Relaxed structures: TaGe2

In TaGe2, one Ge atom in 18 was replaced by In or Sb. All runs used one cell of 27 atoms, in which the atoms and the lattice relaxed.

TaGe2 (P3212), relaxed in HSE12s:
{"group": "P3_212", "cell": {"a": 4.958, "c": 6.727}, "sites": [["Ge", "3b", 0.0067, 0.5034, 0.5], ["Ge", "3b", 0.17, 0.34, "5/6"], ["Ta", "3b", 0.3336, 0.1668, 0.5]]}

In substituting for Ge in TaGe2 (P3212), 1 in 18, relaxed in r2SCAN:
27
Lattice="-4.9954 0 -6.7984 2.4822 4.3264 -6.7869 2.4822 -4.3264 -6.7869" pbc="T T T"
Ta -1.26 2.161 -15.854
Ge -1.271 -0.727 -15.83
Ge 1.183 0.679 -15.827
Ge -0.039 -1.421 -13.558
Ta 2.429 -0.038 -13.569
Ge -0.018 1.423 -13.578
Ge 1.2 -0.681 -11.328
Ge -1.231 0.714 -11.31
Ge 3.73 0.679 -11.282
Ta 1.237 2.169 -11.326
Ge -1.291 3.63 -11.319
Ta -1.198 -2.15 -11.211
Ta 1.167 -2.15 -9.161
Ge -3.761 0.679 -9.09
Ge 1.2 0.714 -9.062
Ge 1.26 3.63 -9.053
Ge -1.231 -0.681 -9.044
Ta -1.268 2.169 -9.046
In 2.482 -2.886 -6.787
Ge 0.008 -1.421 -6.814
Ta -2.46 -0.038 -6.803
Ta 2.482 0.099 -6.787
Ge -0.013 1.423 -6.794
Ge 2.482 2.894 -6.787
Ge 1.24 -0.727 -4.542
Ge -1.214 0.679 -4.545
Ta 1.229 2.161 -4.518

In substituting for Ge in TaGe2 (P3212), 1 in 18, relaxed in PBEsol:
27
Lattice="-4.9648 0 -6.7866 2.4664 4.3004 -6.7747 2.4664 -4.3004 -6.7747" pbc="T T T"
Ge -1.267 -0.725 -15.802
Ge 1.178 0.679 -15.799
Ta -1.254 2.147 -15.825
Ge -0.019 1.417 -13.554
Ge -0.037 -1.415 -13.535
Ta 2.416 -0.035 -13.547
Ge 1.197 -0.681 -11.308
Ge -1.229 0.711 -11.29
Ge 3.704 0.678 -11.263
Ta 1.229 2.155 -11.305
Ge -1.279 3.605 -11.298
Ta -1.195 -2.138 -11.198
Ta 1.163 -2.138 -9.138
Ge -3.736 0.678 -9.073
Ge -1.229 -0.681 -9.029
Ge 1.197 0.711 -9.046
Ta -1.261 2.155 -9.031
Ge 1.247 3.605 -9.038
In 2.466 -2.866 -6.775
Ge 0.005 -1.415 -6.801
Ta -2.448 -0.035 -6.789
Ta 2.466 0.094 -6.775
Ge -0.013 1.417 -6.782
Ge 2.466 2.877 -6.775
Ge 1.235 -0.725 -4.534
Ge -1.21 0.679 -4.537
Ta 1.222 2.147 -4.511

In substituting for Ge in TaGe2 (P3212), 1 in 18, relaxed in HSE06:
27
Lattice="-4.9882 0 -6.7879 2.4788 4.3194 -6.7766 2.4788 -4.3194 -6.7766" pbc="T T T"
Ge -1.266 -0.725 -15.807
Ge 1.181 0.676 -15.802
Ta -1.256 2.157 -15.83
Ge -0.017 1.419 -13.557
Ge -0.038 -1.415 -13.537
Ta 2.428 -0.039 -13.546
Ge 1.197 -0.68 -11.31
Ge -1.227 0.712 -11.292
Ge 3.728 0.678 -11.266
Ta 1.237 2.164 -11.31
Ge -1.29 3.623 -11.302
Ta -1.195 -2.148 -11.194
Ta 1.165 -2.148 -9.147
Ge -3.759 0.678 -9.075
Ge -1.228 -0.68 -9.031
Ge 1.197 0.712 -9.049
Ta -1.268 2.164 -9.031
Ge 1.259 3.623 -9.039
In 2.479 -2.881 -6.777
Ge 0.007 -1.415 -6.804
Ta -2.458 -0.039 -6.795
Ta 2.479 0.101 -6.777
Ge -0.013 1.419 -6.784
Ge 2.479 2.89 -6.777
Ge 1.236 -0.725 -4.535
Ge -1.211 0.676 -4.539
Ta 1.226 2.157 -4.511

Sb substituting for Ge in TaGe2 (P3212), 1 in 18, relaxed in r2SCAN:
27
Lattice="-5.0044 0 -6.7789 2.4966 4.3343 -6.7748 2.4966 -4.3343 -6.7748" pbc="T T T"
Ge -1.23 -0.717 -15.789
Ge 1.217 0.699 -15.804
Ta -1.244 2.186 -15.813
Ge -0.002 1.427 -13.553
Ge 0.032 -1.395 -13.531
Ta 2.48 -0.01 -13.548
Ge 1.217 -0.69 -11.293
Ge -1.229 0.715 -11.296
Ta 1.25 2.169 -11.297
Ge -1.268 3.617 -11.288
Ta -1.218 -2.153 -11.232
Ge 3.709 0.675 -11.215
Ta 1.207 -2.153 -9.097
Ge -3.72 0.675 -9.113
Ge -1.228 -0.69 -9.035
Ge 1.217 0.715 -9.032
Ta -1.261 2.169 -9.032
Ge 1.257 3.617 -9.04
Sb 2.497 -2.92 -6.775
Ge -0.043 -1.395 -6.798
Ta -2.491 -0.01 -6.781
Ta 2.497 0.031 -6.775
Ge -0.009 1.427 -6.775
Ge 2.497 2.845 -6.775
Ge 1.219 -0.717 -4.54
Ge -1.229 0.699 -4.524
Ta 1.233 2.186 -4.515

Sb substituting for Ge in TaGe2 (P3212), 1 in 18, relaxed in PBEsol:
27
Lattice="-4.9722 0 -6.7701 2.4802 4.3069 -6.7657 2.4802 -4.3069 -6.7657" pbc="T T T"
Ge -1.226 -0.717 -15.767
Ge 1.212 0.697 -15.782
Ta -1.237 2.171 -15.791
Ge 0.031 -1.39 -13.513
Ta 2.463 -0.01 -13.528
Ge -0.003 1.421 -13.534
Ge 1.212 -0.688 -11.278
Ge -1.227 0.714 -11.281
Ta 1.241 2.156 -11.281
Ge -1.259 3.595 -11.274
Ta -1.213 -2.139 -11.219
Ge 3.684 0.673 -11.201
Ta 1.201 -2.139 -9.082
Ge -3.696 0.673 -9.101
Ge -1.224 -0.688 -9.024
Ge 1.215 0.714 -9.021
Ta -1.252 2.156 -9.02
Ge 1.247 3.595 -9.028
Sb 2.48 -2.899 -6.766
Ge -0.043 -1.39 -6.789
Ta -2.475 -0.01 -6.773
Ta 2.48 0.03 -6.766
Ge -0.009 1.421 -6.767
Ge 2.48 2.825 -6.766
Ge 1.214 -0.717 -4.534
Ge -1.224 0.697 -4.519
Ta 1.226 2.171 -4.51

Sb substituting for Ge in TaGe2 (P3212), 1 in 18, relaxed in HSE06:
27
Lattice="-4.9956 0 -6.7666 2.4924 4.3271 -6.7626 2.4924 -4.3271 -6.7626" pbc="T T T"
Ge -1.226 -0.716 -15.759
Ge 1.215 0.698 -15.775
Ta -1.24 2.184 -15.784
Ge 0.031 -1.391 -13.506
Ta 2.478 -0.009 -13.522
Ge -0.002 1.423 -13.528
Ge 1.214 -0.689 -11.272
Ge -1.226 0.713 -11.276
Ta 1.249 2.165 -11.278
Ge -1.268 3.612 -11.268
Ta -1.217 -2.15 -11.214
Ge 3.707 0.675 -11.196
Ta 1.207 -2.15 -9.077
Ge -3.717 0.675 -9.096
Ge -1.225 -0.689 -9.02
Ge 1.215 0.713 -9.016
Ta -1.26 2.165 -9.014
Ge 1.257 3.612 -9.024
Sb 2.492 -2.916 -6.763
Ge -0.042 -1.391 -6.785
Ta -2.489 -0.009 -6.769
Ta 2.492 0.028 -6.763
Ge -0.009 1.423 -6.763
Ge 2.492 2.842 -6.763
Ge 1.215 -0.716 -4.533
Ge -1.226 0.698 -4.516
Ta 1.229 2.184 -4.508

Sb substituting for Ge in TaGe2 (P3212), 1 in 18, relaxed in HSE12s:
27
Lattice="-4.9898 0 -6.7596 2.4895 4.3219 -6.7557 2.4895 -4.3219 -6.7557" pbc="T T T"
Ge 1.213 0.697 -15.759
Ta -1.239 2.18 -15.768
Ge -1.224 -0.714 -15.743
Ge 0.031 -1.389 -13.493
Ta 2.475 -0.009 -13.509
Ge -0.002 1.42 -13.515
Ge 1.212 -0.688 -11.261
Ge -1.223 0.712 -11.264
Ta 1.247 2.163 -11.266
Ge -1.267 3.608 -11.256
Ta -1.216 -2.148 -11.204
Ge 3.703 0.673 -11.184
Ta 1.206 -2.148 -9.068
Ge -3.714 0.673 -9.087
Ge -1.222 -0.688 -9.01
Ge 1.213 0.712 -9.007
Ta -1.258 2.163 -9.005
Ge 1.257 3.608 -9.015
Sb 2.49 -2.913 -6.756
Ge -0.042 -1.389 -6.778
Ta -2.486 -0.009 -6.762
Ta 2.49 0.028 -6.756
Ge -0.009 1.42 -6.756
Ge 2.49 2.84 -6.756
Ge 1.213 -0.714 -4.528
Ge -1.224 0.697 -4.512
Ta 1.229 2.18 -4.503
